Relaxed structures: B4PAs2Sb

One point defect at a time was put into B4PAs2Sb: Sb-on-P antisite; As vacancy (site 1 of 2); B-on-Sb antisite. The perfect cell has 32 atoms. Its lattice was held, and the atoms relaxed.

B4PAs2Sb (R3m), relaxed in r2SCAN+D4:
{"group": "R3m", "cell": {"a": 3.414, "c": 33.539}, "sites": [["As", "3a", 0, 0, 0.2486], ["As", "3a", 0, 0, 0.9972], ["B", "3a", 0, 0, 0.1867], ["B", "3a", 0, 0, 0.4444], ["B", "3a", 0, 0, 0.6841], ["B", "3a", 0, 0, 0.9356], ["P", "3a", 0, 0, 0.5017], ["Sb", "3a", 0, 0, 0.7517]]}

A neutral Sb-on-P antisite in B4PAs2Sb (R3m), 32-atom cell, relaxed in r2SCAN:
{"group": "R3m", "cell": {"a": 6.852, "c": 33.646}, "sites": [["As", "3a", 0, 0, 0.0031], ["As", "3a", 0, 0, 0.751], ["As", "9b", 0.0003, 0.5001, 0.0028], ["As", "9b", 0.0044, 0.5022, 0.7506], ["B", "3a", 0, 0, 0.0631], ["B", "3a", 0, 0, 0.3159], ["B", "3a", 0, 0, 0.5624], ["B", "3a", 0, 0, 0.8126], ["B", "9b", 0.0001, 0.5, 0.0644], ["B", "9b", 0.0239, 0.512, 0.8118], ["B", "9b", 0.167, 0.334, 0.8887], ["B", "9b", 0.1682, 0.3364, 0.6498], ["P", "9b", 0.1688, 0.3376, 0.8311], ["Sb", "3a", 0, 0, 0.2483], ["Sb", "3a", 0, 0, 0.4983], ["Sb", "9b", 0.1693, 0.3387, 0.5828]]}

A neutral Sb-on-P antisite in B4PAs2Sb (R3m), 32-atom cell, relaxed in PBEsol:
{"group": "R3m", "cell": {"a": 6.823, "c": 33.519}, "sites": [["As", "3a", 0, 0, 0.0031], ["As", "3a", 0, 0, 0.7511], ["As", "9b", 0.0003, 0.5001, 0.0028], ["As", "9b", 0.0043, 0.5022, 0.7505], ["B", "3a", 0, 0, 0.0631], ["B", "3a", 0, 0, 0.3159], ["B", "3a", 0, 0, 0.5625], ["B", "3a", 0, 0, 0.8128], ["B", "9b", 0.0001, 0.5001, 0.0644], ["B", "9b", 0.0244, 0.5122, 0.8117], ["B", "9b", 0.1669, 0.3339, 0.8885], ["B", "9b", 0.1681, 0.3363, 0.6499], ["P", "9b", 0.1686, 0.3371, 0.8309], ["Sb", "3a", 0, 0, 0.2483], ["Sb", "3a", 0, 0, 0.4982], ["Sb", "9b", 0.1695, 0.3391, 0.5829]]}

A neutral Sb-on-P antisite in B4PAs2Sb (R3m), 32-atom cell, relaxed in r2SCAN+D4:
{"group": "R3m", "cell": {"a": 6.828, "c": 33.539}, "sites": [["As", "3a", 0, 0, 0.251], ["As", "3a", 0, 0, 0.5031], ["As", "9b", 0.0003, 0.5001, 0.5028], ["As", "9b", 0.0044, 0.5022, 0.2505], ["B", "3a", 0, 0, 0.0624], ["B", "3a", 0, 0, 0.3127], ["B", "3a", 0, 0, 0.5631], ["B", "3a", 0, 0, 0.8159], ["B", "9b", 0.0001, 0.5001, 0.5644], ["B", "9b", 0.024, 0.512, 0.3117], ["B", "9b", 0.167, 0.3339, 0.3886], ["B", "9b", 0.1682, 0.3364, 0.1498], ["P", "9b", 0.1688, 0.3375, 0.331], ["Sb", "3a", 0, 0, 0.7483], ["Sb", "3a", 0, 0, 0.9982], ["Sb", "9b", 0.1694, 0.3388, 0.0828]]}

A neutral As vacancy (site 1 of 2) in B4PAs2Sb (R3m), 32-atom cell, spin-polarized, relaxed in r2SCAN (doubtful: the cell, or its vacuum, may be too small for this result):
{"group": "R3m", "cell": {"a": 6.852, "c": 33.646}, "sites": [["As", "3a", 0, 0, 0.2525], ["As", "9b", 0.0045, 0.5023, 0.2518], ["As", "9b", 0.0102, 0.5051, 0.5056], ["B", "3a", 0, 0, 0.0516], ["B", "3a", 0, 0, 0.3143], ["B", "3a", 0, 0, 0.5678], ["B", "3a", 0, 0, 0.8158], ["B", "9b", 0.0002, 0.5001, 0.5663], ["B", "9b", 0.0941, 0.1883, 0.1428], ["B", "9b", 0.1667, 0.3333, 0.6468], ["B", "9b", 0.167, 0.3339, 0.3902], ["P", "3a", 0, 0, 0.9962], ["P", "9b", 0.1669, 0.3337, 0.3324], ["Sb", "3a", 0, 0, 0.749], ["Sb", "9b", 0.0083, 0.5041, 0.7474]]}

A neutral As vacancy (site 1 of 2) in B4PAs2Sb (R3m), 32-atom cell, spin-polarized, relaxed in PBEsol (doubtful: the cell, or its vacuum, may be too small for this result):
{"group": "R3m", "cell": {"a": 6.823, "c": 33.519}, "sites": [["As", "3a", 0, 0, 0.2525], ["As", "9b", 0.0048, 0.5024, 0.2518], ["As", "9b", 0.0111, 0.5055, 0.5057], ["B", "3a", 0, 0, 0.0515], ["B", "3a", 0, 0, 0.3144], ["B", "3a", 0, 0, 0.5679], ["B", "3a", 0, 0, 0.8158], ["B", "9b", 0.0003, 0.5001, 0.5664], ["B", "9b", 0.0004, 0.5002, 0.3136], ["B", "9b", 0.0935, 0.1871, 0.1428], ["B", "9b", 0.1669, 0.3338, 0.3901], ["P", "3a", 0, 0, 0.996], ["P", "9b", 0.1669, 0.3338, 0.3322], ["Sb", "3a", 0, 0, 0.7491], ["Sb", "9b", 0.0083, 0.5041, 0.7474]]}

A neutral As vacancy (site 1 of 2) in B4PAs2Sb (R3m), 32-atom cell, spin-polarized, relaxed in r2SCAN+D4 (doubtful: the cell, or its vacuum, may be too small for this result):
{"group": "R3m", "cell": {"a": 6.828, "c": 33.539}, "sites": [["As", "3a", 0, 0, 0.7525], ["As", "9b", 0.0047, 0.5024, 0.7518], ["As", "9b", 0.0104, 0.5052, 0.0057], ["B", "3a", 0, 0, 0.0675], ["B", "3a", 0, 0, 0.3158], ["B", "3a", 0, 0, 0.5516], ["B", "3a", 0, 0, 0.8144], ["B", "9b", 0.0002, 0.5001, 0.8135], ["B", "9b", 0.0003, 0.5001, 0.0663], ["B", "9b", 0.0944, 0.1888, 0.6429], ["B", "9b", 0.167, 0.3339, 0.8901], ["P", "3a", 0, 0, 0.4962], ["P", "9b", 0.1669, 0.3338, 0.8324], ["Sb", "3a", 0, 0, 0.2491], ["Sb", "9b", 0.008, 0.504, 0.2474]]}

A neutral B-on-Sb antisite in B4PAs2Sb (R3m), 32-atom cell, relaxed in r2SCAN:
{"group": "R3m", "cell": {"a": 6.852, "c": 33.646}, "sites": [["As", "3a", 0, 0, 0.2514], ["As", "3a", 0, 0, 0.5023], ["As", "9b", 0.0068, 0.5034, 0.5005], ["As", "9b", 0.1667, 0.3334, 0.5843], ["B", "3a", 0, 0, 0.0551], ["B", "3a", 0, 0, 0.3162], ["B", "3a", 0, 0, 0.5642], ["B", "3a", 0, 0, 0.7494], ["B", "3a", 0, 0, 0.8057], ["B", "9b", 0.002, 0.501, 0.3133], ["B", "9b", 0.002, 0.501, 0.5636], ["B", "9b", 0.0026, 0.5013, 0.8159], ["B", "9b", 0.1945, 0.3891, 0.3925], ["P", "3a", 0, 0, 0.9979], ["P", "9b", 0.1708, 0.3417, 0.3338], ["Sb", "9b", 0.1683, 0.3366, 0.0821]]}

A neutral B-on-Sb antisite in B4PAs2Sb (R3m), 32-atom cell, relaxed in PBEsol:
{"group": "R3m", "cell": {"a": 6.823, "c": 33.519}, "sites": [["As", "3a", 0, 0, 0.2515], ["As", "3a", 0, 0, 0.5022], ["As", "9b", 0.0074, 0.5037, 0.5005], ["As", "9b", 0.1667, 0.3334, 0.5843], ["B", "3a", 0, 0, 0.055], ["B", "3a", 0, 0, 0.3165], ["B", "3a", 0, 0, 0.5642], ["B", "3a", 0, 0, 0.7497], ["B", "3a", 0, 0, 0.8056], ["B", "9b", 0.0019, 0.501, 0.5636], ["B", "9b", 0.002, 0.501, 0.3134], ["B", "9b", 0.0024, 0.5012, 0.8158], ["B", "9b", 0.1956, 0.3912, 0.3925], ["P", "3a", 0, 0, 0.9977], ["P", "9b", 0.1708, 0.3417, 0.3338], ["Sb", "9b", 0.1687, 0.3373, 0.082]]}

A neutral B-on-Sb antisite in B4PAs2Sb (R3m), 32-atom cell, relaxed in r2SCAN+D4:
{"group": "R3m", "cell": {"a": 6.828, "c": 33.539}, "sites": [["As", "3a", 0, 0, 0.0023], ["As", "3a", 0, 0, 0.7514], ["As", "9b", 0.0069, 0.5035, 0.0006], ["As", "9b", 0.1667, 0.3334, 0.0843], ["B", "3a", 0, 0, 0.0642], ["B", "3a", 0, 0, 0.2495], ["B", "3a", 0, 0, 0.3058], ["B", "3a", 0, 0, 0.5551], ["B", "3a", 0, 0, 0.8163], ["B", "9b", 0.002, 0.501, 0.8133], ["B", "9b", 0.002, 0.501, 0.0636], ["B", "9b", 0.0025, 0.5013, 0.3159], ["B", "9b", 0.1946, 0.3891, 0.8924], ["P", "3a", 0, 0, 0.4979], ["P", "9b", 0.1708, 0.3417, 0.8337], ["Sb", "9b", 0.1683, 0.3367, 0.5821]]}
